HfMoSe2Te2 (P2/m)

This crystal was modelled from HfPtSe2Te2 (P2/m; itself made from PtSe2 by substitution) by replacing Pt by Mo.

How was it computed?
Structure relaxed by rev-vdW-DF2 in the program VASP. Also run on that structure: r2SCAN+rVV10 (VASP).

Computing times, on virtual CPUs of a shared server
Method | k-points | One run
rev-vdW-DF2 (VASP) | 6×10×6 | 4 min on 1 CPU
r2SCAN+rVV10 (VASP) | 6×10×6 | 7 min on 2 CPUs
One run is the wall time to compute the 6-atom cell from scratch, at fixed geometry with those k-points, plus any analysis of its bands, orbitals and charges, which differs between methods.

A machine-learned potential finds that this structure, once disturbed, distorts and gains at least 32 meV per atom. The density of states is a broadened average over interpolated bands, and can be 20% or more from the value at the Fermi level itself.

Where are the atoms?
The crystal is monoclinic (P2/m). Its primitive cell in POSCAR format:
HfMoSe2Te2
1.0
6.5997 0 0.0945
0 3.584 0
0.1255 0 6.2019
Se Te Hf Mo
2 2 1 1
Direct
0.7598 0 0.668
0.2402 0 0.332
0.2916 0.5 0.812
0.7084 0.5 0.188
0 0 0
0 0.5 0.5

What does the calculation predict?
Property | Method and value
Formation energy (eV/atom) | rev-vdW-DF2 gives −0.590
Volume per atom (Å³) | rev-vdW-DF2 gives 24.44
Density of states at E_F (states/eV per atom) | rev-vdW-DF2 gives 0.67, r2SCAN+rVV10 gives 0.61

It has no band gap in rev-vdW-DF2.